Relaxed structures: HfIrAl2

Films of HfIrAl2 with (010) faces were cut to different thicknesses. Each has the bulk's composition, and bare surfaces. Indices refer to the conventional cell of the ordered crystal (Cmcm). The in-plane lattice was held at the bulk's, and all atoms relaxed.

HfIrAl2 (Cmcm), relaxed in PBEsol:
{"group": "Cmcm", "cell": {"a": 4.107, "b": 9.567, "c": 6.759}, "sites": [["Al", "8f", 0, 0.362, 0.5508], ["Hf", "4c", 0, 0.0743, 0.75], ["Ir", "4c", 0, 0.2106, 0.25]]}

The (010) surface of HfIrAl2 (Cmcm), 4.8 Å film, relaxed in r2SCAN:
8
Lattice="6.7677 0 0 0 4.1283 0 0 0 16.3608" pbc="T T F"
Hf 1.692 0 6.86
Al 3.705 2.064 6.969
Al 6.447 2.064 6.969
Ir 5.076 0 7.641
Ir 1.692 2.064 8.72
Al 0.321 0 9.392
Al 3.063 0 9.392
Hf 5.076 2.064 9.501

The (010) surface of HfIrAl2 (Cmcm), 4.8 Å film, relaxed in PBEsol:
8
Lattice="6.7591 0 0 0 4.1073 0 0 0 16.3608" pbc="T T F"
Hf 1.69 0 6.895
Al 3.692 2.054 6.952
Al 6.447 2.054 6.952
Ir 5.069 0 7.655
Ir 1.69 2.054 8.706
Al 0.312 0 9.409
Al 3.067 0 9.409
Hf 5.069 2.054 9.465

The (010) surface of HfIrAl2 (Cmcm), 9.6 Å film, relaxed in r2SCAN:
16
Lattice="6.7677 0 0 0 4.1283 0 0 0 21.1435" pbc="T T F"
Hf 1.692 0 6.805
Al 3.802 2.064 7.114
Al 6.35 2.064 7.114
Ir 5.076 0 7.698
Ir 1.692 2.064 8.442
Al 0.281 0 9.287
Al 3.103 0 9.287
Hf 5.076 2.064 9.961
Hf 1.692 2.064 11.182
Al 3.665 0 11.857
Al 6.487 0 11.857
Ir 5.076 2.064 12.702
Ir 1.692 0 13.446
Al 0.418 2.064 14.029
Al 2.966 2.064 14.029
Hf 5.076 0 14.339

The (010) surface of HfIrAl2 (Cmcm), 9.6 Å film, relaxed in PBEsol:
16
Lattice="6.7591 0 0 0 4.1073 0 0 0 21.1435" pbc="T T F"
Hf 1.69 0 6.819
Al 3.786 2.054 7.101
Al 6.353 2.054 7.101
Ir 5.069 0 7.722
Ir 1.69 2.054 8.473
Al 0.286 0 9.294
Al 3.094 0 9.294
Hf 5.069 2.054 9.94
Hf 1.69 2.054 11.203
Al 3.665 0 11.85
Al 6.474 0 11.85
Ir 5.069 2.054 12.671
Ir 1.69 0 13.421
Al 0.406 2.054 14.043
Al 2.973 2.054 14.043
Hf 5.069 0 14.325

The (010) surface of HfIrAl2 (Cmcm), 14.3 Å film, relaxed in r2SCAN:
24
Lattice="6.7677 0 0 0 4.1283 0 0 0 25.9263" pbc="T T F"
Hf 1.692 0 6.849
Al 3.805 2.064 7.126
Al 6.347 2.064 7.126
Ir 5.076 0 7.612
Ir 1.692 2.064 8.464
Al 0.251 0 9.283
Al 3.133 0 9.283
Hf 5.076 2.064 9.954
Hf 1.692 2.064 11.276
Al 3.753 0 11.882
Al 6.399 0 11.882
Ir 5.076 2.064 12.667
Ir 1.692 0 13.26
Al 0.369 2.064 14.045
Al 3.015 2.064 14.045
Hf 5.076 0 14.65
Hf 1.692 0 15.973
Al 3.635 2.064 16.643
Al 6.517 2.064 16.643
Ir 5.076 0 17.462
Ir 1.692 2.064 18.314
Al 0.421 0 18.8
Al 2.963 0 18.8
Hf 5.076 2.064 19.077

The (010) surface of HfIrAl2 (Cmcm), 14.3 Å film, relaxed in PBEsol:
24
Lattice="6.7591 0 0 0 4.1073 0 0 0 25.9263" pbc="T T F"
Hf 1.69 0 6.874
Al 3.79 2.054 7.119
Al 6.349 2.054 7.119
Ir 5.069 0 7.66
Ir 1.69 2.054 8.497
Al 0.258 0 9.306
Al 3.121 0 9.306
Hf 5.069 2.054 9.944
Hf 1.69 2.054 11.285
Al 3.743 0 11.884
Al 6.396 0 11.884
Ir 5.069 2.054 12.654
Ir 1.69 0 13.272
Al 0.363 2.054 14.042
Al 3.016 2.054 14.042
Hf 5.069 0 14.641
Hf 1.69 0 15.982
Al 3.638 2.054 16.62
Al 6.501 2.054 16.62
Ir 5.069 0 17.429
Ir 1.69 2.054 18.266
Al 0.41 0 18.808
Al 2.97 0 18.808
Hf 5.069 2.054 19.052

The (010) surface of HfIrAl2 (Cmcm), 19.1 Å film, relaxed in r2SCAN:
32
Lattice="6.7677 0 0 0 4.1283 0 0 0 30.709" pbc="T T F"
Hf 1.692 0 6.839
Al 3.805 2.064 7.124
Al 6.347 2.064 7.124
Ir 5.076 0 7.648
Ir 1.692 2.064 8.45
Al 0.271 0 9.294
Al 3.113 0 9.294
Hf 5.076 2.064 9.939
Hf 1.692 2.064 11.24
Al 3.728 0 11.901
Al 6.423 0 11.901
Ir 5.076 2.064 12.619
Ir 1.692 0 13.34
Al 0.361 2.064 14.019
Al 3.023 2.064 14.019
Hf 5.076 0 14.635
Hf 1.692 0 16.074
Al 3.745 2.064 16.69
Al 6.407 2.064 16.69
Ir 5.076 0 17.369
Ir 1.692 2.064 18.09
Al 0.345 0 18.808
Al 3.039 0 18.808
Hf 5.076 2.064 19.469
Hf 1.692 2.064 20.77
Al 3.655 0 21.415
Al 6.496 0 21.415
Ir 5.076 2.064 22.258
Ir 1.692 0 23.061
Al 0.421 2.064 23.585
Al 2.963 2.064 23.585
Hf 5.076 0 23.87

The (010) surface of HfIrAl2 (Cmcm), 19.1 Å film, relaxed in PBEsol:
32
Lattice="6.7591 0 0 0 4.1073 0 0 0 30.709" pbc="T T F"
Hf 1.69 0 6.873
Al 3.789 2.054 7.125
Al 6.349 2.054 7.125
Ir 5.069 0 7.693
Ir 1.69 2.054 8.496
Al 0.273 0 9.321
Al 3.107 0 9.321
Hf 5.069 2.054 9.943
Hf 1.69 2.054 11.265
Al 3.723 0 11.907
Al 6.416 0 11.907
Ir 5.069 2.054 12.627
Ir 1.69 0 13.345
Al 0.358 2.054 14.036
Al 3.022 2.054 14.036
Hf 5.069 0 14.634
Hf 1.69 0 16.075
Al 3.737 2.054 16.673
Al 6.402 2.054 16.673
Ir 5.069 0 17.364
Ir 1.69 2.054 18.082
Al 0.343 0 18.802
Al 3.036 0 18.802
Hf 5.069 2.054 19.444
Hf 1.69 2.054 20.766
Al 3.652 0 21.388
Al 6.487 0 21.388
Ir 5.069 2.054 22.213
Ir 1.69 0 23.016
Al 0.41 2.054 23.584
Al 2.97 2.054 23.584
Hf 5.069 0 23.836
